HfZrMoZn (F-43m)

The starting structure is a calculated one from the Alexandria database (agm001369800).

The geometry is from r2SCAN (our DFT code, 500 eV cutoff) under symmetry constraints. Single-point runs followed with the hybrid HSE06 (our DFT code) and the hybrid HSEsol+SOC (our DFT code). Values from PBEsol (our DFT code) follow a separate relaxation.

Computing times, on virtual CPUs of a shared AMD EPYC server
Method | k-points | One run
r2SCAN (our DFT code) | 11×11×11 | 41 s on 1 CPU
r2SCAN (VASP) | 11×11×11 | not given
PBEsol (our DFT code) | 11×11×11 | 26 s on 1 CPU
v2-sregTM (VASP) | 11×11×11 | not given
r2SCAN+SOC (our DFT code) | 11×11×11 | 68 s on 1 CPU
HSE06 (our DFT code) | 10×10×10 | 42 s on 8 CPUs
HSEsol+SOC (our DFT code) | 10×10×10 | 4.5 min on 16 CPUs
PBEsol+DMFT (w2dynamics) | 8×8×8 | not given
One run is the wall time to compute the 4-atom cell from scratch, at fixed geometry with those k-points, plus any analysis of its bands, orbitals and charges, which differs between methods. DMFT's k-points and times are for primitive cells, which can have fewer atoms, and one run covers its bands and all the iterations of its loop.

The Fermi velocity is from interpolated bands, which at times puts it 10 to 20% too low. HSE06 tends to make a metal's bands too wide and its moments too large, so a GGA is often nearer to measurement. HSEsol+SOC tends to make a metal's bands too wide and its moments too large, so a GGA is often nearer to measurement. HSEsol is HSE06's screened hybrid on PBEsol in place of PBE. The density of states is a broadened average over interpolated bands, and can be 20% or more from the value at the Fermi level itself.

The crystal is cubic (F-43m). Its primitive cell in JSON:
{"lattice_angstrom": [[0.0, 3.3229, 3.3229], [3.3229, 0.0, 3.3229], [3.3229, 3.3229, 0.0]], "species": ["Zn", "Zr", "Mo", "Hf"], "fractional": [[0.25, 0.25, 0.25], [0.5, 0.5, 0.5], [0.75, 0.75, 0.75], [0.0, 0.0, 0.0]]}

At 0 K, PBEsol finds no imaginary vibration at the zone centre.

Property | Method and value
Formation energy (eV/atom) | r2SCAN gives −0.135, PBEsol gives −0.118
Volume per atom (Å³) | r2SCAN gives 18.35, PBEsol gives 17.85
Bulk modulus (GPa) | PBEsol gives 146
Density of states at E_F (states/eV per atom) | r2SCAN gives 0.83, HSE06 gives 0.69, PBEsol gives 0.88, HSEsol+SOC gives 0.69
Shear modulus (GPa) | PBEsol gives 45
Debye temperature from elasticity (K) | PBEsol gives 271
Highest phonon at Γ (cm⁻¹) | PBEsol gives 195
Mean Fermi velocity (10⁵ m/s) | r2SCAN gives 3.7, HSE06 gives 4.4, PBEsol gives 3.8, HSEsol+SOC gives 4.2

It has no band gap in r2SCAN. It has none in HSE06 or HSEsol+SOC either. Dynamical mean-field theory (PBEsol+DMFT in w2dynamics; U = 3.2 eV and J = 0.53 eV on Mo d) describes the paramagnet at 600 K. Such results depend on U and J. The paramagnet is a Fermi liquid. It has a mass enhancement of 1.0 and no large unscreened d moment.